Relaxed structures: AuCuGe2

Films of AuCuGe2 with (10-10) faces were cut to different thicknesses. Each has the bulk's composition, and bare surfaces. The in-plane lattice was held at the bulk's, and all atoms relaxed.

The (10-10) surface of AuCuGe2 (P-3m1), 3.4 Å film, relaxed in PBE (GPAW):
4
Lattice="3.9676 0 0 0 5.2835 0 0 0 15.2898" pbc="T T F"
Ge 0 1.152 6.869
Cu 1.984 0 7.645
Au 1.984 2.642 7.645
Ge 0 4.132 8.421

The (10-10) surface of AuCuGe2 (P-3m1), 6.9 Å film, relaxed in PBE (GPAW):
8
Lattice="3.9676 0 0 0 5.2835 0 0 0 18.7246" pbc="T T F"
Ge 0 0.836 6.859
Au 1.984 2.364 7.574
Ge 0 3.84 8.155
Cu 1.984 5.165 8.56
Cu 0 0.118 10.165
Ge 1.984 1.443 10.569
Au 0 2.919 11.151
Ge 1.984 4.448 11.866

The (10-10) surface of AuCuGe2 (P-3m1), 10.3 Å film, relaxed in PBE (GPAW):
12
Lattice="3.9676 0 0 0 5.2835 0 0 0 22.1593" pbc="T T F"
Ge 0 1.53 6.736
Cu 1.984 0.299 7.603
Au 1.984 2.923 7.883
Ge 0 4.531 8.617
Ge 1.984 1.189 10.014
Cu 0 0 11.08
Au 0 2.642 11.08
Ge 1.984 4.095 12.145
Ge 0 0.752 13.542
Au 1.984 2.361 14.276
Cu 1.984 4.985 14.556
Ge 0 3.753 15.424

The (10-10) surface of AuCuGe2 (P-3m1), 13.7 Å film, relaxed in PBE (GPAW):
16
Lattice="3.9676 0 0 0 5.2835 0 0 0 25.594" pbc="T T F"
Ge 0 1.786 6.677
Cu 1.984 0.56 7.567
Au 1.984 3.178 7.797
Ge 0 4.773 8.519
Ge 1.984 1.489 10.018
Cu 0 0.091 10.93
Au 0 2.729 11.394
Ge 1.984 4.371 12.181
Ge 0 0.912 13.413
Au 1.984 2.554 14.2
Cu 1.984 5.192 14.664
Ge 0 3.795 15.576
Ge 1.984 0.511 17.076
Au 0 2.106 17.797
Cu 0 4.723 18.027
Ge 1.984 3.497 18.917
